Computed properties of Y2Ag2ZrSnS8 (C2/m)

This crystal was built from YAgZrS4 (Imma) by replacing 50% of the Zr by Ti in an ordered pattern, then replacing Ti by Sn.

HSE06: hybrid DFT (VASP), gave the structure
r2SCAN: meta-GGA DFT (VASP), relaxed for itself
MACE-MPA-0: machine-learned potential, relaxed for itself

Computing times, on virtual CPUs of a shared Intel Xeon server
Method | k-points | One run
HSE06 (VASP) | 2×2×2 | 7.4 min on 16 CPUs
r2SCAN (VASP) | 5×5×5 | 3.2 min on 12 CPUs
SCAN+rVV10 (VASP) | 5×5×5 | 2.7 min on 16 CPUs
SCAN0 (VASP) | 2×2×2 | 9.4 min on 16 CPUs
MACE-MPA-0 | n/a | under 1 s on 1 CPU
One run is the wall time to compute the 14-atom cell from scratch, at fixed geometry with those k-points, plus any analysis of its bands, orbitals and charges, which differs between methods. Semilocal runs correct the energies, forces and stresses of HSE06 (VASP) and SCAN0 (VASP) for a coarse k-mesh, and a single run's time leaves them out.

The formation energy's elemental references include the S8 molecule. The HSE06 k-mesh is coarse, which can put its gap about 0.05 eV off.

Property | HSE06 | r2SCAN | MACE-MPA-0
Band gap (eV) | 0.90 | 0.29 | n/a
Formation energy (eV/atom) | −1.329 | −1.386 | −1.183
Volume per atom (Å³) | 23.85 | 23.79 | 24.30
Bulk modulus (GPa) | n/a | n/a | 57

In HSE06 the valence edge is mainly S p and Ag d; the conduction edge is mainly Sn s and S p. SCAN0 typically makes a semiconductor's gap 0.7 eV too wide. The hybrid SCAN0 in the program VASP disagrees on the band gap, giving 1.73 eV. Local-orbital PBEsol in the program SIESTA disagrees on the band gap, giving 0.00 eV.

At 0 K, MACE-MPA-0 finds no imaginary vibration at the zone centre.

data_Y2Ag2ZrSnS8
_symmetry_space_group_name_H-M 'C2/m'
_symmetry_Int_Tables_number 12
_cell_length_a 13.345
_cell_length_b 7.927
_cell_length_c 7.675
_cell_angle_alpha 90
_cell_angle_beta 124.67
_cell_angle_gamma 90
loop_
_atom_site_label
_atom_site_fract_x
_atom_site_fract_y
_atom_site_fract_z
S1 0.4992 0.2235 0.2472
S2 0.2706 0 0.2633
S3 0.7318 0 0.2194
Y1 0.25 0.25 0
Sn1 0 0.5 0.5
Zr1 0 0.5 0
Ag1 0.1244 0 0.3794